Hexagonal CoSn8 from first principles

The starting structure is a calculated one from the Alexandria database (agm002370357).

Method
r2SCAN: meta-GGA DFT (our DFT code), gave the structure
HSE06: hybrid DFT (our DFT code), at the r2SCAN geometry
PBEsol: plane-wave DFT (our DFT code), relaxed for itself
PET-OMat-S: machine-learned potential, relaxed for itself

Computing times, on virtual CPUs of a shared AMD EPYC server
Method | k-points | One run
r2SCAN (our DFT code) | 5×5×9 | 74 s on 1 CPU
r2SCAN (VASP) | 5×5×9 | not given
PBEsol (our DFT code) | 5×5×9 | 45 s on 1 CPU
r2SCAN+rVV10 (our DFT code) | 5×5×9 | 58 s on 1 CPU
HSE06 (our DFT code) | 5×5×9 | 1.9 min on 8 CPUs
PET-OMat-S | n/a | under 1 s on 1 CPU
One run is the wall time to compute the 9-atom cell from scratch, at fixed geometry with those k-points, plus any analysis of its bands, orbitals and charges, which differs between methods.

The properties listed below are for a state with no moment on Co. HSE06 tends to make a metal's bands too wide and its moments too large, so a GGA is often nearer to measurement. The density of states is a broadened average over interpolated bands, and can be 20% or more from the value at the Fermi level itself.

Structure
The crystal is hexagonal (P-62m). Its primitive cell in extended XYZ format, in Å:
9
Lattice="8.0617 0 0 -4.0309 6.9817 0 0 0 4.0325" pbc="T T T"
Co 0 0 0
Sn 0 4.654 2.016
Sn 4.031 2.327 2.016
Sn 2.788 0 0
Sn 2.637 4.567 0
Sn -1.394 2.415 0
Sn 6.225 0 2.016
Sn 0.918 1.59 2.016
Sn -3.113 5.391 2.016

Properties
Property | Method and value
Formation energy (eV/atom) | r2SCAN gives 0.173, PBEsol gives −0.035, PET-OMat-S gives 0.004
Volume per atom (Å³) | r2SCAN gives 25.22, PBEsol gives 24.38, PET-OMat-S gives 25.89
Bulk modulus (GPa) | PBEsol gives 55
Density of states at E_F (states/eV per atom) | r2SCAN gives 0.51, HSE06 gives 0.43, PBEsol gives 0.52
Shear modulus (GPa) | PBEsol gives 10
Debye temperature from elasticity (K) | PBEsol gives 134
Highest phonon at Γ (cm⁻¹) | PBEsol gives 187, PET-OMat-S gives 181

It has no band gap in r2SCAN, and the states at the Fermi level are mainly Sn p and Co d. It has none in HSE06 either.

Stability
At 0 K, PBEsol finds no imaginary vibration at the zone centre, though PET-OMat-S finds almost no stiffness against one strain. In r2SCAN it is unstable against its elements.